Relaxed structures from a DFT study of Mo on Pb's site in Pb2ZrTiO6 (R3m)

They can include metastable forms and reference structures, such as a clean host or a free molecule. Learned potentials proposed many of the starting structures, and made any amorphous part.

A periodic cell (MoO78Pb25Ti13Zr13, charge +2, atomic moments summing to 1.8 μB), relaxed in r2SCAN:
130
Lattice="11.4679 -3.3105 4.7477 8.6009 1.6552 -9.4954 2.867 8.2762 9.4954" pbc="T T T"
O 9.93 2.729 -7.566
Ti 8.579 1.703 -6.214
O 7.222 0.72 -5.423
O 10.083 0.873 -5.412
O 13.007 0.759 -5.319
O 8.482 3.267 -5.237
Pb 11.495 3.338 -4.776
Zr 11.478 0.007 -3.897
Zr 17.216 -0.013 -3.912
Zr 8.59 4.953 -3.891
O 18.845 -0.861 -2.968
O 12.966 -0.887 -2.855
O 5.898 1.794 -2.934
O 11.557 1.79 -2.914
O 17.373 1.766 -2.938
O 12.768 4.226 -2.852
O 15.702 -0.777 -2.845
O 10.076 4.07 -2.843
O 7.005 4.24 -2.842
Pb 11.41 6.507 -2.497
Pb 8.566 1.621 -2.44
Pb 14.3 1.626 -2.439
Ti 14.314 -1.653 -1.506
Ti 5.756 3.308 -1.516
Ti 11.447 3.29 -1.48
Ti 17.159 3.311 -1.522
O 12.933 7.185 -0.689
O 4.335 2.318 -0.634
O 10.069 2.388 -0.553
O 15.805 2.388 -0.578
O 7.193 2.525 -0.572
O 12.927 2.522 -0.575
O 18.669 2.596 -0.587
O 17.07 4.989 -0.593
O 9.975 7.403 -0.61
O 8.492 -0.009 -0.534
O 14.22 -0.022 -0.528
O 11.356 4.926 -0.51
O 2.227 -0.077 -0.403
Pb 11.489 -0.163 -0.114
Pb 5.887 -0.014 -0.095
Pb 8.684 5.006 -0.065
Pb 14.261 4.99 -0.071
Pb 17.146 0.032 -0.045
Zr 11.463 6.817 0.791
Zr 8.66 1.656 0.908
Zr 14.299 1.665 0.899
Zr 3.033 1.767 0.863
Zr 17.15 6.629 0.853
O 11.7 8.737 1.436
O 11.655 -1.581 1.78
O 14.33 3.435 1.849
O 20.091 3.425 1.821
O 18.647 5.689 1.829
O 4.316 0.613 1.873
O 15.795 0.712 1.866
O 7.008 0.941 1.857
O 8.694 3.441 1.86
O 3.063 3.453 1.88
O 7.236 5.728 1.892
O 12.859 5.752 1.884
O 15.606 5.839 1.892
O 9.968 5.899 1.89
O 10.003 0.578 2.024
O 12.811 0.794 2.019
Pb 8.519 -1.807 2.225
Pb 14.206 -1.664 2.239
Pb 11.533 3.661 2.19
Pb 14.396 8.376 2.238
Pb 5.859 3.333 2.292
Pb 17.247 3.261 2.264
Pb 8.501 8.251 2.31
Ti 5.779 0.017 3.241
Ti 11.463 0.044 3.192
Ti 8.616 5.003 3.246
Ti 14.363 5.023 3.24
Ti 20.045 4.96 3.23
O 7.334 -0.69 4.148
O 18.609 4.034 4.12
O 10.392 -1.413 4.224
O 17.067 1.611 4.215
O 5.649 1.673 4.168
O 12.931 4.044 4.155
O 7.244 4.071 4.173
O 10.095 4.232 4.155
O 15.751 4.16 4.173
O 4.371 4.285 4.202
O 8.509 6.631 4.213
O 14.276 6.606 4.223
O 19.824 6.575 4.188
O 12.841 -0.983 4.275
O 11.309 1.474 4.335
Pb 8.586 1.707 4.68
Pb 14.37 1.832 4.664
Pb 5.686 6.598 4.701
Pb 17.229 6.615 4.68
Pb 11.453 6.675 4.716
Mo 11.767 -2.678 5.064
Zr 5.736 3.334 5.628
Zr 11.459 3.341 5.59
Zr 17.218 3.31 5.603
Zr 8.541 8.287 5.651
O 7.199 2.338 6.612
O 12.919 2.36 6.617
O 9.89 2.585 6.633
O 15.608 2.598 6.613
O 5.914 5.096 6.613
O 11.551 5.092 6.613
O 17.309 5.091 6.59
O 4.336 7.281 6.577
O 10.083 7.386 6.613
O 12.784 7.524 6.641
O 6.998 7.619 6.764
Pb 11.441 0.2 6.989
Pb 8.591 4.943 7.037
Pb 14.349 4.937 7.026
Ti 14.35 1.662 7.988
Ti 5.641 6.63 8.017
Ti 11.468 6.613 7.98
O 12.96 0.767 8.925
O 14.245 3.331 8.902
O 15.789 5.735 8.893
O 10.037 5.758 8.903
O 12.935 5.9 8.937
O 18.665 5.859 8.926
O 7.114 5.966 9.005
Pb 11.384 3.264 9.422
Zr 14.289 4.903 10.378
O 12.73 4.179 11.409
O 8.8 6.716 11.379

A periodic cell (MoO78Pb25Ti13Zr13, atomic moments summing to 1.8 μB), relaxed in r2SCAN:
130
Lattice="11.4679 -3.3105 4.7477 8.6009 1.6552 -9.4954 2.867 8.2762 9.4954" pbc="T T T"
O 9.905 2.59 -7.475
Ti 8.608 1.62 -6.344
O 7.129 0.827 -5.362
O 8.332 3.357 -5.377
O 12.936 0.765 -5.304
O 10.039 0.988 -5.226
Pb 11.446 3.288 -4.817
Zr 11.444 0.011 -3.862
Zr 17.121 0.077 -3.863
Zr 8.595 4.952 -3.891
O 18.65 -1.194 -3.142
O 12.928 -0.978 -2.893
O 5.876 1.767 -2.873
O 10.044 3.958 -2.893
O 7.005 4.244 -2.878
O 12.743 4.205 -2.868
O 15.642 -0.755 -2.816
O 11.62 1.745 -2.829
O 17.435 1.741 -2.82
Pb 8.577 1.628 -2.445
Pb 14.253 1.689 -2.432
Pb 11.451 6.584 -2.441
Ti 14.309 -1.652 -1.496
Ti 5.705 3.297 -1.492
Ti 11.449 3.322 -1.493
Ti 17.175 3.325 -1.51
O 2.837 0.002 -0.566
O 8.517 0.001 -0.574
O 14.158 0.003 -0.552
O 15.831 2.395 -0.56
O 7.228 2.58 -0.578
O 11.317 5 -0.597
O 17.095 4.984 -0.589
O 4.388 2.375 -0.544
O 10.09 2.415 -0.544
O 12.956 2.628 -0.545
O 18.727 2.714 -0.54
O 12.978 7.338 -0.545
O 10.152 7.647 -0.467
Pb 5.645 0.042 -0.064
Pb 17.259 -0.037 -0.057
Pb 11.479 -0.004 -0.042
Pb 8.594 4.946 -0.025
Pb 14.314 4.963 -0.045
Zr 2.771 1.603 0.874
Zr 14.337 1.637 0.891
Zr 8.592 1.66 0.869
Zr 17.178 6.629 0.869
Zr 11.473 6.669 0.907
O 11.728 -1.512 1.803
O 3.009 3.399 1.846
O 20.313 3.428 1.849
O 12.936 5.584 1.843
O 18.701 5.623 1.78
O 10.005 0.615 1.916
O 4.327 0.685 1.861
O 15.776 0.674 1.908
O 7.031 0.846 1.863
O 12.717 0.953 1.896
O 8.711 3.398 1.878
O 14.5 3.396 1.898
O 7.18 5.63 1.896
O 9.894 5.827 1.87
O 15.627 5.853 1.895
O 11.694 8.265 2.087
Pb 8.437 -1.488 2.199
Pb 14.319 -1.71 2.295
Pb 5.653 3.313 2.277
Pb 11.474 3.283 2.287
Pb 17.151 3.251 2.308
Pb 14.284 8.24 2.305
Pb 8.556 8.306 2.301
Ti 5.683 0.025 3.243
Ti 14.319 4.946 3.238
Ti 20.011 4.949 3.175
Ti 8.605 4.973 3.24
Ti 11.473 -0.066 3.251
O 10.182 -1.251 4.103
O 13.009 -0.705 4.16
O 7.243 -0.634 4.194
O 11.307 1.554 4.222
O 5.589 1.678 4.16
O 17.058 1.654 4.196
O 7.242 4.021 4.198
O 12.93 4.03 4.159
O 18.679 4.023 4.201
O 4.352 4.23 4.176
O 10.074 4.182 4.168
O 15.807 4.266 4.208
O 8.525 6.606 4.189
O 14.191 6.634 4.16
O 19.772 6.709 4.154
Mo 21.774 6.466 4.284
Pb 14.338 1.591 4.712
Pb 8.576 1.797 4.671
Pb 5.763 6.64 4.724
Pb 11.475 6.607 4.71
Pb 17.126 6.568 4.705
Zr 5.713 3.323 5.621
Zr 11.461 3.297 5.619
Zr 17.201 3.305 5.631
Zr 8.618 8.284 5.611
O 7.171 2.284 6.608
O 12.918 2.339 6.648
O 9.864 2.587 6.622
O 5.852 5.06 6.633
O 11.596 5.054 6.62
O 17.313 5.076 6.616
O 4.396 7.346 6.616
O 10.097 7.334 6.604
O 7.079 7.468 6.628
O 12.777 7.473 6.645
O 15.611 2.555 6.654
Pb 11.481 -0.044 7.025
Pb 8.557 5.041 7.04
Pb 14.318 4.938 7.057
Ti 14.327 1.669 8.006
Ti 5.695 6.622 8.021
Ti 11.474 6.612 8.012
O 12.968 0.689 8.904
O 10.065 5.726 8.907
O 15.792 5.693 8.898
O 7.215 5.887 8.939
O 18.629 5.858 8.95
O 14.204 3.292 8.986
O 12.928 5.869 8.983
Pb 11.314 3.209 9.323
Zr 14.344 4.971 10.388
O 8.725 6.702 11.413
O 12.922 4.341 11.684

A periodic cell (MoO78Pb25Ti13Zr13, charge -2, atomic moments summing to 1.8 μB), relaxed in r2SCAN:
130
Lattice="11.4679 -3.3105 4.7477 8.6009 1.6552 -9.4954 2.867 8.2762 9.4954" pbc="T T T"
O 9.8 2.638 -7.606
Ti 8.627 1.635 -6.35
O 10.072 0.788 -5.403
O 7.141 0.865 -5.231
O 8.583 3.316 -5.237
O 13.028 0.92 -5.114
Pb 11.459 3.31 -4.764
Zr 11.455 0.004 -3.895
Zr 17.297 -0.041 -3.875
Zr 8.582 4.954 -3.871
O 15.618 -0.8 -2.91
O 11.332 1.775 -2.893
O 17.111 1.762 -2.871
O 7.062 4.093 -2.867
O 12.796 4.064 -2.886
O 12.931 -0.829 -2.802
O 5.715 1.757 -2.834
O 10.116 4.179 -2.824
O 18.575 -0.808 -2.618
Pb 14.441 1.544 -2.496
Pb 11.37 6.543 -2.454
Pb 8.602 1.663 -2.435
Ti 14.31 -1.66 -1.491
Ti 5.708 3.31 -1.49
Ti 11.492 3.273 -1.492
Ti 17.194 3.318 -1.498
O 14.354 0 -0.554
O 2.754 0.121 -0.631
O 12.876 2.433 -0.59
O 7.197 2.489 -0.587
O 10.033 2.463 -0.55
O 18.597 2.487 -0.564
O 17.202 4.995 -0.57
O 9.902 7.306 -0.567
O 12.716 7.499 -0.641
O 8.532 -0.001 -0.55
O 15.733 2.553 -0.541
O 11.514 4.933 -0.533
O 4.375 2.487 -0.446
Pb 17.386 -0.117 -0.112
Pb 11.457 0.029 -0.028
Pb 5.772 0.053 -0.018
Pb 14.331 4.88 -0.02
Pb 8.552 4.974 -0.027
Mo 12.575 9.29 0.497
Zr 14.378 1.617 0.867
Zr 2.876 1.683 0.872
Zr 8.601 1.68 0.885
Zr 11.452 6.595 0.862
Zr 17.168 6.62 0.895
O 12.77 0.831 1.835
O 7.002 0.886 1.842
O 14.165 3.405 1.834
O 18.742 5.801 1.846
O 11.557 -1.547 1.911
O 4.282 0.651 1.917
O 10.077 0.738 1.889
O 2.84 3.424 1.924
O 8.523 3.416 1.907
O 19.972 3.433 1.865
O 15.743 5.589 1.916
O 9.939 5.72 1.9
O 7.248 5.791 1.875
O 13.036 5.876 1.897
O 11.213 8.388 1.891
O 15.807 0.806 1.997
Pb 14.489 8.191 2.228
Pb 8.472 -1.693 2.308
Pb 14.171 -1.623 2.269
Pb 11.576 3.224 2.29
Pb 17.23 3.295 2.318
Pb 5.815 3.367 2.314
Pb 8.677 8.29 2.332
Ti 5.735 0.034 3.291
Ti 11.444 -0.03 3.283
Ti 8.631 4.982 3.267
Ti 14.332 4.954 3.288
Ti 20.073 4.967 3.268
O 12.838 4.116 4.144
O 7.229 -0.735 4.161
O 12.984 -0.672 4.166
O 5.749 1.724 4.156
O 11.438 1.68 4.164
O 17.27 1.657 4.215
O 15.695 4.007 4.177
O 4.267 4.176 4.231
O 7.122 4.213 4.192
O 9.991 4.159 4.234
O 18.543 4.205 4.156
O 8.617 6.646 4.184
O 19.968 6.635 4.192
O 10.052 -0.774 4.259
O 14.333 6.472 4.362
Pb 8.596 1.614 4.724
Pb 14.317 1.657 4.723
Pb 5.729 6.607 4.725
Pb 11.453 6.635 4.731
Pb 17.239 6.643 4.73
Zr 5.728 3.322 5.642
Zr 11.452 3.306 5.629
Zr 17.183 3.322 5.631
Zr 8.58 8.289 5.647
O 9.938 2.429 6.636
O 7.25 2.471 6.63
O 12.987 2.457 6.615
O 11.46 5.071 6.634
O 17.126 5.106 6.608
O 4.417 7.445 6.579
O 10.093 7.378 6.635
O 12.781 7.432 6.644
O 15.69 2.442 6.663
O 5.691 5.059 6.67
O 7.101 7.348 6.662
Pb 11.517 -0.046 7.061
Pb 8.6 5.002 7.057
Pb 14.332 5.01 7.064
Ti 14.337 1.673 8.013
Ti 5.69 6.63 7.985
Ti 11.448 6.628 8.009
O 12.87 0.872 8.944
O 14.318 3.342 8.942
O 9.981 5.803 8.913
O 15.743 5.823 8.947
O 18.605 5.789 8.933
O 12.869 5.818 8.972
O 7.065 5.835 9.057
Pb 11.426 3.29 9.461
Zr 14.297 4.956 10.411
O 12.811 4.045 11.409
O 8.769 6.729 11.407

A periodic cell (MoO78Pb25Ti13Zr13, charge -4), relaxed in r2SCAN:
130
Lattice="11.4679 -3.3105 4.7477 8.6009 1.6552 -9.4954 2.867 8.2762 9.4954" pbc="T T T"
O 10.142 2.575 -7.315
Ti 8.507 1.598 -6.42
O 7.187 0.835 -5.275
O 12.917 0.836 -5.294
O 10.075 0.86 -5.265
O 15.75 0.873 -5.232
O 8.636 3.345 -5.235
Pb 11.151 3.168 -5
Zr 17.181 -0.085 -3.876
Zr 11.416 0.039 -3.864
Zr 8.595 4.971 -3.847
O 12.975 -0.8 -2.865
O 18.955 -0.572 -2.902
O 15.657 -0.816 -2.772
O 5.781 1.723 -2.836
O 17.263 1.742 -2.841
O 11.476 1.772 -2.825
O 7.079 4.097 -2.83
O 10.14 4.141 -2.838
O 12.857 4.172 -2.714
Pb 8.539 1.59 -2.454
Pb 11.497 6.486 -2.497
Pb 14.321 1.575 -2.434
Ti 14.331 -1.636 -1.454
Ti 11.469 3.303 -1.508
Ti 17.191 3.287 -1.491
Ti 5.748 3.353 -1.476
O 10.311 7.536 -0.728
O 8.578 0.009 -0.583
O 14.219 0.059 -0.566
O 15.782 2.421 -0.554
O 4.324 2.464 -0.586
O 9.987 2.513 -0.59
O 17.195 4.949 -0.558
O 13.074 7.235 -0.576
O 2.918 -0.046 -0.493
O 7.174 2.546 -0.515
O 12.869 2.492 -0.492
O 18.641 2.492 -0.527
O 11.409 4.956 -0.509
O 15.646 -2.312 -0.343
Pb 5.693 0 -0.015
Pb 11.57 -0.018 -0.034
Pb 17.241 -0.007 -0.002
Pb 8.651 4.818 -0.016
Pb 14.267 5.054 -0.043
Zr 2.798 1.619 0.859
Zr 8.623 1.6 0.867
Zr 14.341 1.694 0.902
Zr 11.409 6.665 0.869
O 15.842 0.686 1.849
O 4.438 0.831 1.849
O 11.871 8.456 1.817
O 11.391 -1.565 1.926
O 12.864 0.714 1.885
O 7.12 0.804 1.926
O 10.191 0.841 1.854
O 3.024 3.434 1.879
O 8.76 3.371 1.866
O 20.143 3.405 1.93
O 7.213 5.564 1.916
O 9.962 5.748 1.924
O 15.706 5.741 1.868
O 18.657 5.682 1.93
O 13.015 5.761 1.92
O 14.391 3.387 1.973
Pb 8.518 8.212 2.113
Pb 14.556 -1.673 2.239
Pb 8.811 -1.622 2.254
Pb 5.642 3.199 2.29
Pb 11.345 3.292 2.294
Pb 17.208 3.488 2.345
Pb 14.266 8.301 2.294
Ti 14.298 4.971 3.249
Ti 5.752 -0.039 3.27
Ti 11.523 -0.015 3.288
Ti 8.57 4.908 3.299
Ti 20.129 4.981 3.315
O 20.235 6.801 4.029
O 9.981 -0.644 4.172
O 5.703 1.656 4.186
O 11.533 1.693 4.169
O 17.144 1.675 4.209
O 7.221 4.012 4.196
O 10.101 4.109 4.178
O 4.375 4.223 4.192
O 15.858 4.232 4.192
O 14.416 6.638 4.213
O 12.912 -0.748 4.278
O 18.683 4.133 4.259
O 12.957 4.186 4.267
O 8.574 6.435 4.389
Pb 8.62 1.532 4.715
Pb 14.364 1.654 4.744
Pb 5.776 6.525 4.738
Pb 16.983 6.612 4.717
Pb 11.446 6.576 4.761
Mo 21.787 5.967 5.293
Zr 5.712 3.221 5.621
Zr 11.473 3.28 5.644
Zr 8.619 8.251 5.557
Zr 17.264 3.314 5.676
O 9.959 2.431 6.645
O 13.015 2.425 6.643
O 15.673 2.541 6.624
O 5.915 5.051 6.567
O 11.468 5.069 6.628
O 10.112 7.407 6.636
O 12.789 7.417 6.632
O 7.253 2.402 6.651
O 17.044 5.107 6.676
O 4.383 7.312 6.654
O 7.066 7.494 6.654
Pb 11.375 -0.09 7.037
Pb 8.508 4.91 7.025
Pb 14.416 4.905 7.064
Ti 14.34 1.648 8.011
Ti 5.72 6.63 8.018
Ti 11.484 6.576 8.014
O 14.363 3.337 8.931
O 7.239 5.811 8.905
O 12.976 0.835 8.983
O 10.086 5.758 8.973
O 12.902 5.81 8.953
O 15.706 5.87 8.98
Pb 11.452 3.312 9.516
Zr 14.372 4.946 10.413
Zr 8.617 4.984 10.376
O 12.756 4.156 11.297
O 8.625 6.737 11.387

A periodic cell (MoO78Pb25Ti13Zr13, charge -3, atomic moments summing to 0.9 μB), relaxed in r2SCAN:
130
Lattice="11.4679 -3.3105 4.7477 8.6009 1.6552 -9.4954 2.867 8.2762 9.4954" pbc="T T T"
O 9.707 2.674 -7.597
Ti 8.594 1.649 -6.354
O 10.057 0.804 -5.394
O 7.126 0.886 -5.197
O 8.55 3.33 -5.218
O 13.049 0.953 -5.089
Pb 11.448 3.328 -4.753
Zr 11.433 0.023 -3.917
Zr 17.263 -0.019 -3.864
Zr 8.572 4.955 -3.861
O 15.586 -0.802 -2.914
O 11.357 1.765 -2.881
O 17.105 1.79 -2.868
O 12.821 4.04 -2.894
O 12.897 -0.878 -2.838
O 5.709 1.742 -2.818
O 7.077 4.073 -2.84
O 10.132 4.171 -2.841
O 18.5 -0.788 -2.566
Pb 14.377 1.614 -2.484
Pb 11.325 6.613 -2.461
Pb 8.586 1.662 -2.434
Ti 14.313 -1.651 -1.5
Ti 5.694 3.287 -1.481
Ti 11.488 3.314 -1.487
Ti 17.199 3.312 -1.498
O 2.743 0.088 -0.679
O 12.729 7.532 -0.703
O 14.306 0.004 -0.575
O 7.163 2.433 -0.564
O 10.03 2.48 -0.56
O 12.878 2.464 -0.581
O 15.712 2.562 -0.555
O 11.503 4.963 -0.555
O 17.182 5 -0.555
O 9.912 7.322 -0.566
O 8.537 -0.007 -0.545
O 4.337 2.475 -0.458
O 18.581 2.512 -0.529
Pb 17.426 -0.134 -0.133
Pb 11.475 0.029 -0.023
Pb 5.841 0.085 -0.022
Pb 14.381 4.842 -0.018
Pb 8.642 5.056 -0.013
Mo 12.609 9.268 0.551
Zr 2.846 1.567 0.88
Zr 14.379 1.601 0.876
Zr 8.632 1.709 0.887
Zr 17.162 6.641 0.905
Zr 11.538 6.674 0.863
O 12.783 0.808 1.838
O 14.24 3.374 1.845
O 11.544 -1.556 1.893
O 5.892 -1.528 1.911
O 10.087 0.726 1.887
O 7.07 0.862 1.855
O 2.769 3.388 1.906
O 8.561 3.428 1.913
O 20 3.432 1.873
O 15.72 5.613 1.909
O 12.972 5.729 1.928
O 7.271 5.806 1.875
O 9.959 5.756 1.88
O 18.722 5.784 1.858
O 11.147 8.434 1.912
O 4.379 0.78 1.955
O 15.812 0.795 1.995
Pb 14.447 8.213 2.221
Pb 8.519 -1.647 2.328
Pb 14.16 -1.629 2.27
Pb 5.77 3.294 2.304
Pb 17.2 3.272 2.334
Pb 11.566 3.354 2.298
Pb 8.677 8.281 2.306
Ti 5.742 0.031 3.293
Ti 11.437 -0.013 3.283
Ti 14.332 4.941 3.297
Ti 8.624 4.991 3.251
Ti 20.05 4.985 3.281
O 10.048 -0.8 4.248
O 7.251 -0.736 4.157
O 12.974 -0.692 4.159
O 17.246 1.641 4.217
O 5.834 1.725 4.172
O 11.433 1.661 4.184
O 15.732 4.027 4.176
O 4.262 4.113 4.194
O 12.864 4.069 4.167
O 7.146 4.22 4.188
O 10.03 4.178 4.203
O 18.568 4.171 4.166
O 19.971 6.633 4.209
O 8.642 6.657 4.176
O 14.295 6.443 4.376
Pb 14.301 1.543 4.717
Pb 8.571 1.635 4.725
Pb 5.715 6.641 4.69
Pb 11.43 6.63 4.735
Pb 17.202 6.64 4.74
Zr 5.727 3.338 5.625
Zr 11.459 3.298 5.631
Zr 17.173 3.289 5.632
Zr 8.58 8.288 5.643
O 4.419 7.446 6.53
O 12.969 2.433 6.635
O 7.243 2.5 6.638
O 5.695 5.071 6.64
O 11.467 5.076 6.618
O 17.12 5.084 6.598
O 7.09 7.341 6.63
O 10.088 7.384 6.648
O 12.777 7.443 6.643
O 15.691 2.399 6.663
O 9.921 2.468 6.652
Pb 11.577 -0.045 7.048
Pb 14.355 5.064 7.028
Pb 8.596 4.964 7.076
Ti 5.709 6.624 7.942
Ti 14.328 1.668 7.997
Ti 11.45 6.627 8.005
O 14.332 3.309 8.944
O 10 5.787 8.923
O 12.879 5.81 8.947
O 15.739 5.814 8.92
O 18.588 5.797 8.933
O 12.868 0.856 8.952
O 7.082 5.821 9.021
Pb 11.404 3.282 9.475
Zr 14.289 4.958 10.386
O 12.815 4.049 11.404

A periodic cell (MoO78Pb25Ti13Zr13, charge -1, atomic moments summing to 2.6 μB), relaxed in r2SCAN:
130
Lattice="11.4679 -3.3105 4.7477 8.6009 1.6552 -9.4954 2.867 8.2762 9.4954" pbc="T T T"
O 9.866 2.544 -7.601
Ti 8.631 1.659 -6.285
O 7.184 0.8 -5.264
O 10.041 0.821 -5.331
O 12.935 0.821 -5.288
O 15.776 0.842 -5.342
O 8.612 3.315 -5.278
Pb 11.449 3.292 -4.779
Zr 11.458 0 -3.87
Zr 17.303 -0.039 -3.87
Zr 8.585 4.952 -3.88
O 15.648 -0.82 -2.905
O 5.747 1.76 -2.851
O 11.441 1.768 -2.893
O 17.164 1.76 -2.902
O 7.062 4.113 -2.873
O 10.111 4.122 -2.86
O 12.781 4.113 -2.88
O 12.957 -0.869 -2.845
O 18.594 -0.87 -2.659
Pb 14.423 1.577 -2.472
Pb 11.39 6.523 -2.456
Pb 8.555 1.654 -2.441
Ti 14.335 -1.66 -1.502
Ti 5.707 3.316 -1.501
Ti 11.479 3.274 -1.501
Ti 17.204 3.307 -1.523
O 8.562 -0.001 -0.584
O 14.342 0.008 -0.575
O 2.847 0.105 -0.611
O 10.034 2.44 -0.579
O 7.172 2.492 -0.576
O 12.901 2.474 -0.581
O 15.761 2.478 -0.592
O 18.623 2.479 -0.588
O 11.434 4.926 -0.556
O 17.177 4.963 -0.576
O 9.951 7.334 -0.585
O 12.797 7.409 -0.616
O 4.32 2.535 -0.519
Pb 17.243 -0.027 -0.062
Pb 5.729 0.01 -0.031
Pb 11.463 0.022 -0.036
Pb 8.572 4.98 -0.041
Pb 14.346 4.952 -0.031
Mo 12.659 9.236 0.461
Zr 2.877 1.696 0.861
Zr 8.593 1.66 0.864
Zr 14.349 1.657 0.861
Zr 11.44 6.579 0.854
O 12.805 0.808 1.848
O 14.349 3.427 1.848
O 11.522 -1.542 1.885
O 4.358 0.772 1.874
O 7.065 0.756 1.853
O 10.11 0.762 1.858
O 15.832 0.769 1.893
O 2.84 3.439 1.894
O 8.598 3.385 1.89
O 20.034 3.419 1.854
O 7.212 5.704 1.87
O 9.905 5.735 1.877
O 12.971 5.748 1.865
O 18.718 5.749 1.868
O 15.666 5.785 1.876
O 11.34 8.368 1.901
Pb 8.597 -1.665 2.341
Pb 14.225 -1.595 2.279
Pb 11.415 3.281 2.311
Pb 17.244 3.291 2.318
Pb 5.749 3.378 2.311
Pb 8.728 8.372 2.301
Pb 14.622 8.097 2.36
Ti 5.757 0.031 3.25
Ti 11.457 -0.008 3.26
Ti 14.319 4.924 3.252
Ti 8.595 4.993 3.25
Ti 20.086 4.97 3.265
O 10.009 -0.792 4.176
O 12.958 -0.701 4.159
O 5.732 1.668 4.17
O 11.428 1.673 4.158
O 17.218 1.678 4.17
O 12.891 4.109 4.162
O 15.745 4.109 4.167
O 4.291 4.158 4.169
O 7.141 4.159 4.173
O 10.024 4.151 4.178
O 18.6 4.151 4.166
O 8.598 6.626 4.18
O 14.331 6.589 4.204
O 19.991 6.619 4.192
Pb 8.602 1.636 4.71
Pb 14.304 1.664 4.705
Pb 5.735 6.621 4.708
Pb 17.275 6.646 4.725
Pb 11.443 6.682 4.705
Zr 5.724 3.309 5.627
Zr 11.45 3.331 5.628
Zr 17.196 3.331 5.625
Zr 8.59 8.293 5.625
O 7.243 2.446 6.618
O 9.936 2.432 6.617
O 12.966 2.437 6.615
O 15.672 2.457 6.631
O 5.707 5.063 6.608
O 11.46 5.072 6.631
O 17.187 5.087 6.621
O 4.41 7.436 6.599
O 7.099 7.371 6.612
O 10.108 7.391 6.622
O 12.802 7.405 6.628
Pb 8.567 5.015 7.046
Pb 11.507 -0.013 7.062
Pb 14.358 5.007 7.073
Ti 5.712 6.624 7.949
Ti 14.334 1.676 7.989
Ti 11.466 6.621 7.995
O 12.88 0.857 8.927
O 14.311 3.332 8.935
O 7.128 5.806 8.944
O 10.007 5.805 8.916
O 12.897 5.814 8.945
O 15.77 5.796 8.931
O 18.65 5.831 8.923
Pb 11.485 3.278 9.463
Zr 8.629 4.941 10.339
Zr 14.317 4.963 10.404
O 12.799 4.084 11.389
O 8.562 6.705 11.367

A periodic cell (MoO78Pb25Ti13Zr13, charge +1, atomic moments summing to 2.7 μB), relaxed in r2SCAN:
130
Lattice="11.4679 -3.3105 4.7477 8.6009 1.6552 -9.4954 2.867 8.2762 9.4954" pbc="T T T"
O 9.678 2.509 -7.824
Ti 8.59 1.662 -6.193
O 10.06 0.846 -5.406
O 7.202 0.76 -5.302
O 12.945 0.754 -5.298
O 8.609 3.284 -5.276
Pb 11.448 3.35 -4.746
Mo 19.553 -1.373 -4.351
Zr 11.424 0.007 -3.875
Zr 17.02 0.086 -3.873
Zr 8.567 4.96 -3.855
O 12.899 -0.915 -2.853
O 15.583 -0.822 -2.863
O 11.463 1.763 -2.884
O 17.209 1.788 -2.89
O 7.002 4.14 -2.869
O 5.741 1.753 -2.843
O 10.066 4.088 -2.803
O 12.78 4.116 -2.841
O 18.562 -0.804 -2.736
Pb 11.453 6.648 -2.454
Pb 8.623 1.631 -2.387
Pb 14.215 1.692 -2.411
Ti 14.313 -1.653 -1.48
Ti 5.737 3.304 -1.468
Ti 11.434 3.338 -1.455
Ti 17.155 3.329 -1.468
O 2.865 0.004 -0.577
O 7.189 2.53 -0.552
O 12.895 2.487 -0.58
O 18.609 2.46 -0.575
O 10.008 7.272 -0.64
O 12.916 7.374 -0.578
O 8.518 -0.008 -0.539
O 14.221 -0.003 -0.539
O 4.342 2.429 -0.514
O 10.055 2.4 -0.521
O 15.752 2.435 -0.547
O 11.442 4.923 -0.477
O 17.161 4.94 -0.494
Pb 11.492 -0.02 -0.051
Pb 5.682 0.03 -0.048
Pb 17.132 0.042 -0.008
Pb 8.616 5.003 -0.023
Pb 14.339 5.049 -0.02
Zr 2.781 1.63 0.856
Zr 8.58 1.655 0.92
Zr 14.297 1.686 0.896
Zr 17.246 6.624 0.913
Zr 11.457 6.685 0.862
O 11.266 8.553 1.668
O 11.511 -1.563 1.885
O 4.238 0.72 1.939
O 15.756 0.726 1.908
O 6.958 0.862 1.851
O 12.678 0.888 1.859
O 2.881 3.375 1.898
O 8.684 3.404 1.91
O 14.323 3.442 1.887
O 20.005 3.421 1.861
O 7.217 5.702 1.899
O 9.922 5.831 1.91
O 12.933 5.793 1.924
O 15.648 5.815 1.897
O 9.939 0.602 2.008
O 18.731 5.801 2
Pb 14.409 -1.662 2.3
Pb 8.775 -1.612 2.281
Pb 5.65 3.309 2.31
Pb 17.234 3.308 2.341
Pb 11.462 3.383 2.314
Pb 8.568 8.237 2.307
Pb 14.475 8.247 2.272
Ti 5.708 0.015 3.229
Ti 11.514 0.007 3.261
Ti 20.09 4.949 3.28
Ti 8.58 4.968 3.258
Ti 14.312 4.966 3.259
O 7.241 -0.813 4.088
O 13.033 -0.675 4.12
O 5.681 1.63 4.205
O 11.359 1.626 4.212
O 17.147 1.67 4.185
O 4.285 4.137 4.198
O 7.175 4.082 4.189
O 12.889 4.114 4.186
O 18.657 4.133 4.223
O 10.029 4.184 4.221
O 15.78 4.191 4.197
O 8.52 6.621 4.197
O 14.336 6.609 4.215
O 10.264 -1.125 4.309
O 20.406 6.515 4.371
Pb 14.331 1.615 4.729
Pb 8.582 1.786 4.721
Pb 5.755 6.609 4.725
Pb 11.432 6.581 4.746
Pb 17.023 6.573 4.717
Zr 5.71 3.312 5.645
Zr 8.6 8.284 5.635
Zr 11.458 3.312 5.65
Zr 17.18 3.3 5.651
O 12.944 2.371 6.638
O 15.651 2.442 6.647
O 5.789 5.064 6.619
O 11.536 5.064 6.646
O 4.366 7.336 6.638
O 10.054 7.319 6.643
O 7.059 7.429 6.626
O 12.739 7.483 6.635
O 7.222 2.427 6.661
O 9.925 2.466 6.662
O 17.183 5.06 6.65
Pb 11.367 0.069 7.051
Pb 8.545 5.023 7.082
Pb 14.329 4.951 7.082
Ti 14.295 1.641 8.011
Ti 5.7 6.635 8.014
Ti 11.453 6.614 8.026
O 14.27 3.303 8.932
O 7.161 5.796 8.936
O 15.754 5.762 8.942
O 18.629 5.847 8.946
O 12.885 0.814 8.965
O 10.04 5.748 8.954
O 12.893 5.827 8.969
Pb 11.496 3.314 9.482
Zr 14.356 4.955 10.396
O 12.826 4.06 11.388
O 8.541 6.745 11.356
